Relaxed structures: La2Pd4Sb3As

One point defect at a time was put into La2Pd4Sb3As: Sb-on-Pd antisite (site 3 of 3); La vacancy. The perfect cell has 30 atoms. Its lattice was held, and the atoms relaxed.

La2Pd4Sb3As (P-4m2), relaxed in r2SCAN:
{"group": "P-4m2", "cell": {"a": 4.655, "c": 10.248}, "sites": [["As", "1d", 0, 0, 0.5], ["La", "2g", 0, 0.5, 0.7478], ["Pd", "1a", 0, 0, 0], ["Pd", "1b", 0.5, 0.5, 0], ["Pd", "2g", 0, 0.5, 0.3856], ["Sb", "1c", 0.5, 0.5, 0.5], ["Sb", "2g", 0, 0.5, 0.1309]]}

La2Pd4Sb3As (P-4m2), relaxed in PBEsol:
{"group": "P-4m2", "cell": {"a": 4.598, "c": 10.189}, "sites": [["As", "1d", 0, 0, 0.5], ["La", "2g", 0, 0.5, 0.7476], ["Pd", "1a", 0, 0, 0], ["Pd", "1b", 0.5, 0.5, 0], ["Pd", "2g", 0, 0.5, 0.3842], ["Sb", "1c", 0.5, 0.5, 0.5], ["Sb", "2g", 0, 0.5, 0.1309]]}

A neutral Sb-on-Pd antisite (site 3 of 3) in La2Pd4Sb3As (P-4m2), 30-atom cell, relaxed in r2SCAN:
30
Lattice="-4.6554 -4.6554 0 0 0 -10.2479 9.3108 -4.6554 0" pbc="T T T"
Pd 2.098 -6.986 -10.21
Pd 4.657 -4.417 -10.189
Pd -2.098 -2.325 -10.21
Pd -0.002 -0.238 -10.189
Sb -2.323 -4.655 -8.927
Sb 2.323 -4.656 -8.927
Sb 6.983 -4.655 -8.923
La 4.655 -6.983 -7.669
La -0.043 -6.932 -7.73
La 0.043 -2.379 -7.73
Pd -2.3 -4.662 -6.317
Pd 6.983 -4.655 -6.332
Pd 2.3 -4.648 -6.317
As 4.647 -4.433 -5.352
As 0.009 -0.223 -5.352
Sb 2.36 -6.987 -5.202
Sb 6.951 -6.979 -5.202
As 0 -4.655 -5.189
Sb 2.328 -2.328 -5.111
Pd 0.061 -6.946 -4.013
Pd -0.061 -2.365 -4.013
Sb 4.655 -6.983 -3.43
La -2.326 -4.681 -2.616
La 2.326 -4.63 -2.616
La 6.983 -4.655 -2.524
Sb -0.067 -6.914 -1.447
Sb 0.067 -2.397 -1.447
Sb 4.655 -6.983 -0.694
Pd 0 -4.655 -0.046
Pd 2.328 -2.328 -0.038

A neutral Sb-on-Pd antisite (site 3 of 3) in La2Pd4Sb3As (P-4m2), 30-atom cell, relaxed in PBEsol:
30
Lattice="-4.5985 -4.5985 0 0 0 -10.1886 9.197 -4.5985 0" pbc="T T T"
Pd 2.061 -6.891 -10.16
Pd -2.061 -2.306 -10.16
Pd 4.591 -4.355 -10.143
Pd 0.008 -0.244 -10.143
Sb -2.297 -4.597 -8.87
Sb 2.297 -4.6 -8.87
Sb 6.898 -4.598 -8.888
La -0.038 -6.854 -7.678
La 0.038 -2.343 -7.678
La 4.598 -6.898 -7.63
Pd -2.286 -4.612 -6.293
Pd 2.286 -4.585 -6.293
Pd 6.898 -4.598 -6.324
As 4.598 -4.45 -5.275
As 0.001 -0.149 -5.275
Sb 2.321 -6.902 -5.185
Sb 6.876 -6.894 -5.185
As 0 -4.598 -5.157
Sb 2.299 -2.299 -5.086
Pd 0.053 -6.881 -3.986
Pd -0.053 -2.316 -3.986
Sb 4.598 -6.898 -3.412
La -2.295 -4.614 -2.603
La 2.295 -4.583 -2.603
La 6.898 -4.598 -2.497
Sb -0.08 -6.818 -1.449
Sb 0.08 -2.379 -1.449
Sb 4.598 -6.898 -0.679
Pd 0 -4.598 -0.032
Pd 2.299 -2.299 -0.027

A neutral La vacancy in La2Pd4Sb3As (P-4m2), 30-atom cell, relaxed in r2SCAN:
29
Lattice="-4.6554 -4.6554 0 0 0 -10.2479 9.3108 -4.6554 0" pbc="T T T"
Pd 0 -4.655 -10.211
Pd 2.328 -2.328 -10.24
Sb 2.365 -4.688 -8.901
Sb 6.983 -4.655 -8.878
Sb -2.365 -4.623 -8.901
La 4.669 -2.356 -7.627
La -0.014 -2.299 -7.627
Pd -2.296 -4.721 -6.297
Pd 6.983 -4.655 -6.284
Pd 2.296 -4.59 -6.297
Sb 2.418 -6.959 -5.212
Sb 6.892 -7.007 -5.212
As 0 -4.655 -5.119
As 4.672 -4.619 -5.122
As -0.016 -0.037 -5.122
Sb 2.328 -2.328 -5.036
Pd 0.077 -6.959 -3.973
Pd -0.077 -2.352 -3.973
Pd 4.655 -6.983 -3.859
La 2.363 -4.69 -2.598
La 6.983 -4.655 -2.62
La -2.363 -4.621 -2.598
Sb -0.032 -6.933 -1.378
Sb 0.032 -2.377 -1.378
Sb 4.655 -6.983 -1.247
Pd 2.239 -7.023 -0.019
Pd 4.698 -4.562 -0.033
Pd -2.239 -2.288 -0.019
Pd -0.043 -0.094 -0.033

A neutral La vacancy in La2Pd4Sb3As (P-4m2), 30-atom cell, relaxed in PBEsol:
29
Lattice="-4.5985 -4.5985 0 0 0 -10.1886 9.197 -4.5985 0" pbc="T T T"
Pd 2.299 -2.299 -10.173
Pd 0 -4.598 -10.144
Sb -2.347 -4.556 -8.849
Sb 2.347 -4.641 -8.849
Sb 6.898 -4.598 -8.821
La -0.008 -2.279 -7.584
La 4.607 -2.319 -7.584
Pd -2.27 -4.666 -6.275
Pd 6.898 -4.598 -6.257
Pd 2.27 -4.531 -6.275
Sb 2.387 -6.872 -5.179
Sb 6.81 -6.924 -5.179
As 0 -4.598 -5.093
As 4.614 -4.57 -5.093
As -0.015 -0.029 -5.093
Sb 2.299 -2.299 -5.002
Pd 0.075 -6.875 -3.94
Pd -0.075 -2.322 -3.94
Pd 4.598 -6.898 -3.821
La -2.334 -4.564 -2.58
La 2.334 -4.633 -2.58
La 6.898 -4.598 -2.603
Sb -0.04 -6.841 -1.376
Sb 0.04 -2.356 -1.376
Sb 4.598 -6.898 -1.235
Pd 2.208 -6.937 -0.024
Pd 4.641 -4.502 -0.038
Pd -2.208 -2.26 -0.024
Pd -0.043 -0.097 -0.038
